Relaxed structures: LaSc3As4Te4

In LaSc3As4Te4, every Te atom was replaced by S or Se. Each began in the structure of LaSc3As4Te4, and the atoms and the lattice relaxed within its symmetry.

LaSc3As4S4 (Pm), relaxed in PBEsol (VASP):
{"group": "Pm", "cell": {"a": 6.75, "b": 3.634, "c": 9.437, "beta": 91.2}, "sites": [["As", "1a", 0.1314, 0, 0.535], ["As", "1a", 0.6076, 0, 0.9666], ["As", "1b", 0.3849, 0.5, 0.0452], ["As", "1b", 0.9118, 0.5, 0.4442], ["La", "1a", 0.7108, 0, 0.6561], ["S", "1a", 0.0755, 0, 0.158], ["S", "1a", 0.5732, 0, 0.3324], ["S", "1b", 0.3914, 0.5, 0.6836], ["S", "1b", 0.9314, 0.5, 0.8469], ["Sc", "1a", 0.209, 0, 0.8424], ["Sc", "1b", 0.2879, 0.5, 0.3229], ["Sc", "1b", 0.7852, 0.5, 0.1668]]}

LaSc3As4S4 (Pm), relaxed in r2SCAN (VASP):
{"group": "Pm", "cell": {"a": 6.821, "b": 3.621, "c": 10.193, "beta": 92.23}, "sites": [["As", "1a", 0.1332, 0, 0.5272], ["As", "1a", 0.6088, 0, 0.9744], ["As", "1b", 0.3853, 0.5, 0.0404], ["As", "1b", 0.9094, 0.5, 0.4517], ["La", "1a", 0.7334, 0, 0.6669], ["S", "1a", 0.0454, 0, 0.1737], ["S", "1a", 0.5511, 0, 0.329], ["S", "1b", 0.4174, 0.5, 0.6875], ["S", "1b", 0.9643, 0.5, 0.8285], ["Sc", "1a", 0.237, 0, 0.8229], ["Sc", "1b", 0.2593, 0.5, 0.3064], ["Sc", "1b", 0.7554, 0.5, 0.1915]]}

LaSc3As4Se4 (Pm), relaxed in PBEsol (VASP):
{"group": "Pm", "cell": {"a": 7.007, "b": 3.76, "c": 9.355, "beta": 90.7}, "sites": [["As", "1a", 0.1218, 0, 0.533], ["As", "1a", 0.5997, 0, 0.9667], ["As", "1b", 0.3879, 0.5, 0.0467], ["As", "1b", 0.9119, 0.5, 0.443], ["La", "1a", 0.7202, 0, 0.6562], ["Sc", "1a", 0.2169, 0, 0.8465], ["Sc", "1b", 0.2841, 0.5, 0.3315], ["Sc", "1b", 0.7794, 0.5, 0.1609], ["Se", "1a", 0.0816, 0, 0.1518], ["Se", "1a", 0.5761, 0, 0.3377], ["Se", "1b", 0.3903, 0.5, 0.6668], ["Se", "1b", 0.9299, 0.5, 0.8592]]}

LaSc3As4Se4 (Pm), relaxed in r2SCAN (VASP):
{"group": "Pm", "cell": {"a": 7.101, "b": 3.792, "c": 9.545, "beta": 90.51}, "sites": [["As", "1a", 0.1192, 0, 0.531], ["As", "1a", 0.5984, 0, 0.9685], ["As", "1b", 0.3928, 0.5, 0.0459], ["As", "1b", 0.9153, 0.5, 0.4444], ["La", "1a", 0.72, 0, 0.6571], ["Sc", "1a", 0.2177, 0, 0.8458], ["Sc", "1b", 0.2816, 0.5, 0.3266], ["Sc", "1b", 0.7796, 0.5, 0.1648], ["Se", "1a", 0.0774, 0, 0.1519], ["Se", "1a", 0.5716, 0, 0.3389], ["Se", "1b", 0.3924, 0.5, 0.6697], ["Se", "1b", 0.934, 0.5, 0.8553]]}

LaSc3As4Se4 (Pm), held on the lattice of LaSc3As4Te4, relaxed in HSE06 (VASP):
{"group": "Pm", "cell": {"a": 7.375, "b": 3.962, "c": 9.755, "beta": 90.27}, "sites": [["As", "1a", 0.3974, 0, 0.9548], ["As", "1a", 0.921, 0, 0.5537], ["As", "1b", 0.1145, 0.5, 0.471], ["As", "1b", 0.5942, 0.5, 0.0291], ["La", "1b", 0.7194, 0.5, 0.3411], ["Sc", "1a", 0.2789, 0, 0.6792], ["Sc", "1a", 0.779, 0, 0.8315], ["Sc", "1b", 0.2168, 0.5, 0.1548], ["Se", "1a", 0.3938, 0, 0.3266], ["Se", "1a", 0.9358, 0, 0.1477], ["Se", "1b", 0.0781, 0.5, 0.8494], ["Se", "1b", 0.5711, 0.5, 0.6611]]}

LaSc3As4Se4 (Pm), held on the lattice of LaSc3As4Te4, relaxed in PBEsol (VASP):
{"group": "Pm", "cell": {"a": 7.3, "b": 3.943, "c": 9.639, "beta": 90.01}, "sites": [["As", "1a", 0.3925, 0, 0.9536], ["As", "1a", 0.9186, 0, 0.555], ["As", "1b", 0.1182, 0.5, 0.4686], ["As", "1b", 0.5943, 0.5, 0.0314], ["La", "1b", 0.7195, 0.5, 0.3429], ["Sc", "1a", 0.2818, 0, 0.6725], ["Sc", "1a", 0.7788, 0, 0.8366], ["Sc", "1b", 0.2165, 0.5, 0.1531], ["Se", "1a", 0.392, 0, 0.3301], ["Se", "1a", 0.9319, 0, 0.1451], ["Se", "1b", 0.0814, 0.5, 0.8494], ["Se", "1b", 0.5745, 0.5, 0.6617]]}

LaSc3As4Se4 (Pm), held on the lattice of LaSc3As4Te4, relaxed in r2SCAN (VASP):
{"group": "Pm", "cell": {"a": 7.409, "b": 3.987, "c": 9.84, "beta": 90.3}, "sites": [["As", "1a", 0.3984, 0, 0.9545], ["As", "1a", 0.9226, 0, 0.5532], ["As", "1b", 0.1156, 0.5, 0.4719], ["As", "1b", 0.5933, 0.5, 0.0288], ["La", "1b", 0.7217, 0.5, 0.3405], ["Sc", "1a", 0.2733, 0, 0.682], ["Sc", "1a", 0.7724, 0, 0.8272], ["Sc", "1b", 0.2196, 0.5, 0.1557], ["Se", "1a", 0.3989, 0, 0.3242], ["Se", "1a", 0.9408, 0, 0.1524], ["Se", "1b", 0.0742, 0.5, 0.8485], ["Se", "1b", 0.5691, 0.5, 0.6612]]}
